Relaxed structures: YAl3O6

A uniaxial stress strained YAl3O6 along [0001]. Positive strain is tensile. Indices refer to the conventional cell of the ordered crystal (R3). The atoms and the rest of the lattice relaxed, so that the only stress is the imposed one.

YAl3O6 (R3), -1.2% uniaxial strain along [0001], relaxed in LDA:
{"group": "R3", "cell": {"a": 4.991, "c": 12.874}, "sites": [["Al", "3a", 0, 0, 0.1491], ["Al", "3a", 0, 0, 0.3548], ["Al", "3a", 0, 0, 0.8467], ["O", "9b", 0.0261, 0.6877, 0.4257], ["O", "9b", 0.0961, 0.3539, 0.9189], ["Y", "3a", 0, 0, 0.6155]]}

YAl3O6 (R3), -2.4% uniaxial strain along [0001], relaxed in LDA:
{"group": "R3", "cell": {"a": 5.003, "c": 12.718}, "sites": [["Al", "3a", 0, 0, 0.1528], ["Al", "3a", 0, 0, 0.6452], ["Al", "3a", 0, 0, 0.8516], ["O", "9b", 0.0045, 0.6444, 0.9073], ["O", "9b", 0.0208, 0.4291, 0.414], ["Y", "3a", 0, 0, 0.3864]]}

YAl3O6 (R3), -3.6% uniaxial strain along [0001], relaxed in LDA:
{"group": "R3", "cell": {"a": 5.016, "c": 12.561}, "sites": [["Al", "3a", 0, 0, 0.1477], ["Al", "3a", 0, 0, 0.3547], ["Al", "3a", 0, 0, 0.8476], ["O", "9b", 0.0274, 0.6901, 0.4264], ["O", "9b", 0.0953, 0.3544, 0.9197], ["Y", "3a", 0, 0, 0.6117]]}

YAl3O6 (R3), -3.6% uniaxial strain along [0001], other dimensions held, relaxed in LDA:
{"group": "R3", "cell": {"a": 4.979, "c": 12.561}, "sites": [["Al", "3a", 0, 0, 0.1528], ["Al", "3a", 0, 0, 0.6453], ["Al", "3a", 0, 0, 0.8523], ["O", "9b", 0.004, 0.6436, 0.907], ["O", "9b", 0.0203, 0.4297, 0.4134], ["Y", "3a", 0, 0, 0.3883]]}
